WCu2In (P4/mmm)

WCu2In was modelled from WIr2In (P4/mmm) by replacing Ir by Cu.

PBEsol: plane-wave DFT (our DFT code), gave the structure
HSE06: hybrid DFT (our DFT code), relaxed for itself

Computing times, on virtual CPUs of a shared AMD EPYC server
Method | k-points | One run
PBEsol (our DFT code) | 12×12×5 | 18 s on 1 CPU
r2SCAN (our DFT code) | 12×12×5 | 24 s on 1 CPU
OFR2 (VASP) | 12×12×5 | not given
HSE06 (our DFT code) | 10×10×4 | 36 s on 2 CPUs
HSE12s+SOC (our DFT code) | 10×10×4 | 86 s on 8 CPUs
One run is the wall time to compute the 4-atom cell from scratch, at fixed geometry with those k-points, plus any analysis of its bands, orbitals and charges, which differs between methods.

The plasma energy is the unscreened one, from the bands' slopes on the Fermi surface, which was sampled on a fine grid of its own, and not on the k-mesh. It is not the plasmon's energy, which is shifted by transitions between bands. Among metals that have been measured, Drude fits to optical data mostly come within 10% of such values for simple and noble metals. They are up to about 40% lower for transition metals and their compounds, and lower still for strongly correlated ones. The mean over directions is a root mean square. Spin-orbit coupling can matter with W: in tests on metals with 5d elements, it lowered the plasma energy by 5% typically and 17% at most. The product ρλ of resistivity and mean free path follows from the Fermi surface alone, which was sampled on a fine grid of its own, and not on the k-mesh. It assumes one mean free path λ for all electrons, and gives neither ρ nor λ by itself. The smaller it is, the less resistivity a thin film's or wire's surfaces add. As a guide to real films it is rough: among metals that have been measured, fits to resistivity against thickness match it for some, and are larger for most, at times tenfold. The mean over directions is a harmonic one. Spin-orbit coupling can matter with W: in tests on W and Pt, it raised ρλ by 10 to 25%. HSE06 tends to make a metal's bands too wide and its moments too large, so a GGA is often nearer to measurement.

The crystal is tetragonal (P4/mmm). Its primitive cell in fractional coordinates:
a, b, c = 2.819, 2.819, 7.365 Å; α, β, γ = 90°, 90°, 90°
In 0.5 0.5 0.5
W 0.5 0.5 0
Cu 0 0 0.2411
Cu 0 0 0.7589

At 0 K, PBEsol finds an imaginary vibration in a supercell of 200 atoms, which may only come from too few k-points, though PBEsol in the program VASP finds no imaginary vibration at the zone centre. In PBEsol it is unstable against its elements.

Property | PBEsol | HSE06
Formation energy (eV/atom) | 0.292 | 0.339
Volume per atom (Å³) | 14.63 | 14.92
Drude plasma energy (mean over directions), in eV | 5.40 | n/a
Resistivity times mean free path, ρλ (mean over directions), in 10⁻¹⁶ Ω m² | 12.5 | n/a

It has no band gap in PBEsol, and the states at the Fermi level are mainly W d. It has none in HSE06 or HSE12s+SOC either.